Relaxed structures: Y3PS2

Films of Y3PS2 with (11-20) faces were cut to different thicknesses. Each has the bulk's composition, and bare surfaces. Indices refer to the conventional cell of the ordered crystal (P-3m1). On the cubic axes of the simpler crystal in which P and S aren't told apart, (11-20) is of the type {110}. The in-plane lattice was held at the bulk's, and all atoms relaxed.

The (11-20) surface of Y3PS2 (P-3m1), 3.9 Å film, relaxed in r2SCAN (VASP):
12
Lattice="9.6578 0 0 0 6.8355 0 0 0 14.9476" pbc="T T F"
S 1.573 1.142 6.388
P 4.829 3.418 6.358
S 8.084 5.694 6.388
Y 6.432 1.142 6.84
Y 0 3.418 6.842
Y 3.226 5.693 6.84
Y 0 0 8.106
Y 3.226 2.276 8.107
Y 6.432 4.56 8.107
P 4.829 0 8.59
S 8.084 2.276 8.56
S 1.573 4.559 8.56

The (11-20) surface of Y3PS2 (P-3m1), 3.9 Å film, relaxed in PBEsol (VASP):
12
Lattice="9.5366 0 0 0 6.7521 0 0 0 14.9476" pbc="T T F"
S 1.555 1.13 6.387
P 4.768 3.376 6.354
S 7.981 5.622 6.387
Y 6.356 1.121 6.839
Y 0 3.376 6.845
Y 3.18 5.631 6.839
Y 0 0 8.103
Y 3.18 2.255 8.108
Y 6.356 4.497 8.108
P 4.768 0 8.594
S 7.981 2.246 8.561
S 1.555 4.506 8.561

The (11-20) surface of Y3PS2 (P-3m1), 5.8 Å film, relaxed in r2SCAN (VASP):
18
Lattice="9.6578 0 0 0 6.8355 0 0 0 16.8951" pbc="T T F"
P 4.829 3.418 6.345
S 1.562 1.144 6.478
S 8.096 5.692 6.478
Y 6.42 1.165 6.641
Y 3.238 5.67 6.641
Y 0 3.418 6.677
Y 0 0 8.448
P 4.829 0 8.448
Y 3.277 2.308 8.448
S 8.057 2.273 8.448
Y 6.381 4.528 8.448
S 1.601 4.562 8.448
Y 0 3.418 10.218
Y 6.42 1.165 10.254
Y 3.238 5.67 10.254
S 1.562 1.144 10.417
S 8.096 5.692 10.417
P 4.829 3.418 10.55

The (11-20) surface of Y3PS2 (P-3m1), 5.8 Å film, relaxed in PBEsol (VASP):
18
Lattice="9.5366 0 0 0 6.7521 0 0 0 16.8951" pbc="T T F"
P 4.768 3.376 6.357
S 1.548 1.133 6.485
S 7.989 5.619 6.485
Y 6.352 1.14 6.657
Y 0 3.376 6.697
Y 3.185 5.612 6.657
Y 0 0 8.448
P 4.768 0 8.448
S 7.953 2.245 8.448
Y 3.226 2.283 8.448
S 1.583 4.507 8.448
Y 6.311 4.469 8.448
Y 6.352 1.14 10.239
Y 0 3.376 10.198
Y 3.185 5.612 10.239
S 1.548 1.133 10.411
S 7.989 5.619 10.411
P 4.768 3.376 10.538
